Relaxed structures: In2Ga2S3Se

One point defect at a time was put into In2Ga2S3Se: Se-on-Ga antisite (site 2 of 2); In vacancy (next to 1 Ga and 3 S); In vacancy (next to 1 Ga and 3 Se). The perfect cell has 32 atoms. Its lattice was held, and the atoms relaxed.

A neutral Se-on-Ga antisite (site 2 of 2) in In2Ga2S3Se (P3m1), 32-atom cell, spin-polarized, relaxed in PBE+D3(BJ) (VASP):
32
Lattice="7.5199 0 0 -3.7599 6.5124 0 0 0 16.026" pbc="T T T"
Se 0.013 0.009 1.384
Se 3.784 0.039 1.388
Se 1.886 3.276 1.431
Se -1.818 3.283 1.456
In 1.889 1.091 2.833
In 5.669 1.091 2.848
In 3.785 4.362 2.838
In 0.042 4.402 2.871
Ga 1.897 1.113 5.458
Ga 5.647 1.115 5.468
Ga 0.026 4.392 5.477
Ga 3.774 4.373 5.457
S 0.012 0.033 6.476
S 3.769 0.04 6.497
S -1.859 3.295 6.463
S 1.9 3.283 6.473
S 5.397 1.305 9.39
S 3.713 4.422 9.448
S 1.903 1.223 9.454
S 0.045 4.369 9.519
In 7.369 0.218 10.323
In 3.7 0.028 10.769
In -1.913 3.421 10.766
In 1.914 3.34 10.877
Se 3.399 6.222 12.921
Ga -1.869 3.31 13.383
Ga -0.065 6.445 13.38
Ga 2.04 3.098 13.496
S 5.739 1.002 14.089
S 1.918 0.955 14.428
S 0.087 4.278 14.354
S 3.885 3.652 14.762

A neutral In vacancy (next to 1 Ga and 3 S) in In2Ga2S3Se (P3m1), 32-atom cell, spin-polarized, relaxed in PBE+D3(BJ) (VASP):
31
Lattice="7.5199 0 0 -3.7599 6.5124 0 0 0 16.026" pbc="T T T"
Se 1.909 3.244 1.397
Se -1.86 3.259 1.417
Se -3.735 6.502 1.397
Se 0.01 6.501 1.415
In 5.664 1.075 2.831
In 0.033 4.328 2.846
In 1.893 1.081 2.856
In 3.775 4.339 2.856
Ga 1.909 1.072 5.489
Ga 5.679 1.069 5.458
Ga 0.044 4.323 5.473
Ga 3.791 4.332 5.49
S -1.841 3.237 6.473
S 1.915 3.241 6.493
S -3.735 6.504 6.498
S 0.041 6.498 6.476
S 0.118 4.266 9.447
S 2.079 0.899 9.496
S 4.012 4.194 9.458
In 2.077 3.128 10.498
In -1.734 3.179 10.76
In 0.131 6.411 10.762
S 6.455 0.604 10.877
Ga 6.99 0.302 13.137
Ga 1.604 3.413 13.111
Ga 3.44 0.093 13.335
Ga 5.397 3.483 13.33
S 1.453 1.207 14.1
S 3.438 4.646 14.1
S 5.246 1.311 14.387
S -0.2 4.453 14.374

A neutral In vacancy (next to 1 Ga and 3 Se) in In2Ga2S3Se (P3m1), 32-atom cell, spin-polarized, relaxed in PBE+D3(BJ) (VASP):
{"group": "P3m1", "cell": {"a": 7.52, "c": 16.026}, "sites": [["Ga", "1a", 0, 0, 0.8314], ["Ga", "1b", "1/3", "2/3", 0.4191], ["Ga", "3d", 0.0016, 0.5008, 0.831], ["Ga", "3d", 0.3193, 0.1596, 0.3328], ["In", "1a", 0, 0, 0.6681], ["In", "3d", 0.3372, 0.1686, 0.1685], ["In", "3d", 0.5017, 0.0034, 0.6661], ["S", "1a", 0, 0, 0.4058], ["S", "1b", "1/3", "2/3", 0.5834], ["S", "1b", "1/3", "2/3", 0.8938], ["S", "3d", 0.3315, 0.1658, 0.5879], ["S", "3d", 0.3346, 0.1673, 0.893], ["S", "3d", 0.5074, 0.0149, 0.4033], ["Se", "1a", 0, 0, 0.0805], ["Se", "3d", 0.0441, 0.5221, 0.0976]]}
